Crystal record: NaLaAl3Ga5 (Cm)

This crystal was derived from NaLaGa8 (C2/m; itself made from SrAl4 by substitution) by replacing 37.5% of the Ga by Al in an ordered pattern.

The geometry is from PBE (GPAW, 400 eV cutoff) under symmetry constraints. Values from the machine-learned potential PET-MAD-S 1.6 follow a separate relaxation.

Computing times, on virtual CPUs of a shared server
Method | k-points | One run
PBE (GPAW) | 7×7×4 | 5.4 min on 2 CPUs
PET-MAD-S 1.6 | n/a | under 1 s on 1 CPU
One run is the wall time to compute the 10-atom cell from scratch, at fixed geometry with those k-points, plus any analysis of its bands, orbitals and charges, which differs between methods.

The density of states is a broadened average over interpolated bands, and can be 20% or more from the value at the Fermi level itself.

data_NaLaAl3Ga5
_symmetry_space_group_name_H-M 'Cm'
_symmetry_Int_Tables_number 8
_cell_length_a 11.95
_cell_length_b 4.374
_cell_length_c 8.885
_cell_angle_alpha 90
_cell_angle_beta 113.98
_cell_angle_gamma 90
loop_
_atom_site_label
_atom_site_fract_x
_atom_site_fract_y
_atom_site_fract_z
Na1 0.0022 0 0.0024
Ga1 0.7423 0 0.1454
Ga2 0.2454 0 0.3667
Al1 0.3727 0 0.1708
Ga3 0.6069 0 0.3227
Al2 0.7557 0 0.6369
Ga4 0.2569 0 0.8504
Ga5 0.394 0 0.6798
Al3 0.6266 0 0.8265
La1 0.9972 0 0.4983

Method | Formation energy (eV/atom) | Volume per atom (Å³) | Bulk modulus (GPa) | Density of states within 0.4 eV of E_F (states/eV per atom)
PBE | −0.264 | 21.21 | n/a | 0.28
PET-MAD-S 1.6 | −0.338 | 20.18 | 64 | n/a

It has no band gap in PBE.

At 0 K, PET-MAD-S 1.6 finds no imaginary vibration in a supercell of 80 atoms.